Crystal record: Pb4AlV3O13 (R3m)

The starting structure is that of Pb4GaSb3O13 (R3m), with Sb replaced by V, and Ga replaced by Al.

VASP relaxed the atoms and the lattice in PBE+U, with PBE PAW potentials (O, Al, V_pv, Pb_d), a 520 eV cutoff, Gaussian smearing of 0.05 eV, U = 3.25 eV on V d and 4×4×4 k-points along the computed cell's own vectors. r2SCAN was run once at that geometry, with no U, from the same starting spins. The spins are collinear and spin–orbit coupling is left out, so no moment has an orbital part. An atom's moment is the part within a sphere round it, so the atoms' moments needn't add up to the cell's.

Computing times, on virtual CPUs of a shared Intel Xeon server
Method | k-points | Work | Runs | Total CPU time
PBE+U (VASP) | 4×4×4 | 1 cell of 21 atoms, relaxed | 3 | 75 min
r2SCAN (VASP) | 4×4×4 | 1 cell of 21 atoms, fixed geometry | 1 | 44 min
A total includes any relaxation, mostly from another method's geometry, and further runs for band edges, spin states, other properties or references, whose cells and meshes can differ.

A machine-learned potential finds that the relaxed structure, once disturbed, distorts and gains about 13 meV per atom or more. The PBE+U formation energy is against the pure elements, each relaxed by the same method but with no U on V. It includes the fitted corrections of Wang et al. (2021) that the Materials Project uses: −0.687 eV for each O and −1.700 eV for each V. In a test on known compounds, such values lay typically 0.05 eV per atom from measured enthalpies, and over 0.18 in one case of ten. It doesn't show whether the crystal is stable against other compounds.

Net spin moment of the 21-atom cell: PBE+U gives 0.00 μB, r2SCAN gives 0.00 μB
Formation energy: PBE+U gives −2.154 eV/atom
Volume: PBE+U gives 12.69 Å³ per atom

In PBE+U the state given has no atom with a moment of 0.1 μB or more, and a gap at the computed k-points. Its spins started with sizes of 3 μB on V. The crystal was first relaxed from a start with parallel spins, and one other pattern of signs was then tried at that geometry. That ended with much the same moments as the first. An order that wasn't tried may lie lower. The relaxation kept the symmetry of the atoms and their starting spins. Any distortions of under 0.02 Å were then averaged out.

The crystal is trigonal (R3m). Its 21-atom cell in POSCAR format:
Pb4AlV3O13
1.0
3.6243 2.0925 5.8564
-3.6243 2.0925 5.8564
0 -4.185 5.8564
O Al V Pb
13 1 3 4
Direct
0.8199 0.4304 0.4304
0.435 0.8139 0.8139
0.4304 0.4304 0.8199
0.8139 0.8139 0.435
0.8139 0.435 0.8139
0.4304 0.8199 0.4304
0.1862 0.5564 0.5564
0.5626 0.1839 0.1839
0.5564 0.5564 0.1862
0.1839 0.1839 0.5626
0.1839 0.5626 0.1839
0.5564 0.1862 0.5564
0.1273 0.1273 0.1273
0.5018 0.5018 0.5018
0.0021 0.5015 0.5015
0.5015 0.5015 0.0021
0.5015 0.0021 0.5015
0.9996 0.9996 0.9996
0.5131 0.0028 0.0028
0.0028 0.0028 0.5131
0.0028 0.5131 0.0028

Spin moments in μB, in the same order of atoms:
PBE+U: 0.00 0.00 0.00 0.00 0.00 0.00 0.00 0.00 0.00 0.00 0.00 0.00 0.00 0.00 0.00 0.00 0.00 0.00 0.00 0.00 0.00
r2SCAN: 0.00 0.00 0.00 0.00 0.00 0.00 0.00 0.00 0.00 0.00 0.00 0.00 0.00 0.00 0.00 0.00 0.00 0.00 0.00 0.00 0.00